Relaxed structures: MgZn3O4

One point defect at a time was put into MgZn3O4: O vacancy (next to 2 Mg and 4 Zn); Zn vacancy; Mg vacancy. The perfect cell has 32 atoms. Its lattice was held, and the atoms relaxed.

A neutral Zn vacancy in MgZn3O4 (Pm-3m), 32-atom cell, spin-polarized, relaxed in PBEsol (Quantum ESPRESSO):
{"group": "I4/mmm", "cell": {"a": 8.508, "c": 8.508}, "sites": [["Mg", "8h", 0.2472, 0.2472, 0], ["O", "4d", 0, 0.5, 0.25], ["O", "4e", 0, 0, 0.266], ["O", "8f", 0.25, 0.25, 0.25], ["O", "8i", 0, 0.2672, 0], ["O", "8j", 0, 0.249, 0.5], ["Zn", "2b", 0, 0, 0.5], ["Zn", "4c", 0, 0.5, 0], ["Zn", "16n", 0, 0.2456, 0.2447]]}

A neutral Mg vacancy in MgZn3O4 (Pm-3m), 32-atom cell, spin-polarized, relaxed in PBEsol (Quantum ESPRESSO):
{"group": "Im-3m", "cell": {"a": 8.508}, "sites": [["Mg", "6b", 0, 0, 0.5], ["O", "8c", 0.25, 0.25, 0.25], ["O", "12d", 0, 0.25, 0.5], ["O", "12e", 0, 0, 0.2639], ["Zn", "24h", 0, 0.244, 0.244]]}
